Relaxed structures: Hf3Se5Te

In Hf3Se5Te, every Hf atom was replaced by Ti, Zr or Sn. Each began in the structure of Hf3Se5Te, and the atoms and the lattice relaxed within its symmetry.

Hf3Se5Te (R3), relaxed in r2SCAN+D3(BJ) (VASP):
{"group": "R3", "cell": {"a": 6.549, "c": 19.084}, "sites": [["Hf", "9b", 0.0054, 0.3334, 0.6687], ["Se", "3a", 0, 0, 0.5874], ["Se", "3a", 0, 0, 0.9208], ["Se", "9b", 0.0008, 0.6713, 0.4153], ["Te", "3a", 0, 0, 0.2397]]}

Hf3Se5Te (R3), relaxed in rev-vdW-DF2 (VASP):
{"group": "R3", "cell": {"a": 6.526, "c": 18.959}, "sites": [["Hf", "9b", 0.0054, 0.3335, 0.6687], ["Se", "3a", 0, 0, 0.5852], ["Se", "3a", 0, 0, 0.9185], ["Se", "9b", 0.0008, 0.6711, 0.4174], ["Te", "3a", 0, 0, 0.2379]]}

Ti3Se5Te (R3), relaxed in rev-vdW-DF2 (VASP):
{"group": "R3", "cell": {"a": 6.162, "c": 18.4}, "sites": [["Se", "3a", 0, 0, 0.584], ["Se", "3a", 0, 0, 0.9173], ["Se", "9b", 0.0007, 0.6717, 0.4178], ["Te", "3a", 0, 0, 0.2378], ["Ti", "9b", 0.0076, 0.3336, 0.6692]]}

Zr3Se5Te (R3), relaxed in rev-vdW-DF2 (VASP):
{"group": "R3", "cell": {"a": 6.572, "c": 18.867}, "sites": [["Se", "3a", 0, 0, 0.0829], ["Se", "3a", 0, 0, 0.4162], ["Se", "9b", 0.0046, 0.6673, 0.248], ["Te", "3a", 0, 0, 0.7634], ["Zr", "9b", 0.0001, 0.3388, 0.6645]]}

Sn3Se5Te (R3), relaxed in r2SCAN+D3(BJ) (VASP):
{"group": "R3", "cell": {"a": 6.713, "c": 18.972}, "sites": [["Se", "3a", 0, 0, 0.0807], ["Se", "3a", 0, 0, 0.4145], ["Se", "9b", 0.0031, 0.6685, 0.2495], ["Sn", "9b", 0.0059, 0.3335, 0.9987], ["Te", "3a", 0, 0, 0.7601]]}

Sn3Se5Te (R3), relaxed in rev-vdW-DF2 (VASP):
{"group": "R3", "cell": {"a": 6.79, "c": 18.419}, "sites": [["Se", "3a", 0, 0, 0.0844], ["Se", "3a", 0, 0, 0.4185], ["Se", "9b", 0.0039, 0.6693, 0.2455], ["Sn", "9b", 0.0068, 0.3336, 0.9987], ["Te", "3a", 0, 0, 0.7644]]}

Ti3Se5Te (R3), held on the lattice of Hf3Se5Te, relaxed in r2SCAN+D3(BJ) (VASP):
{"group": "R3", "cell": {"a": 6.548, "c": 19.085}, "sites": [["Se", "3a", 0, 0, 0.0738], ["Se", "3a", 0, 0, 0.4072], ["Se", "9b", 0.0071, 0.6669, 0.2576], ["Te", "3a", 0, 0, 0.7548], ["Ti", "9b", 0.0095, 0.3335, 0.9972]]}

Ti3Se5Te (R3), held on the lattice of Hf3Se5Te, relaxed in rev-vdW-DF2 (VASP):
{"group": "R3", "cell": {"a": 6.527, "c": 18.96}, "sites": [["Se", "3a", 0, 0, 0.5906], ["Se", "3a", 0, 0, 0.924], ["Se", "9b", 0.0067, 0.6667, 0.0776], ["Te", "3a", 0, 0, 0.2438], ["Ti", "9b", 0.0001, 0.3438, 0.3363]]}
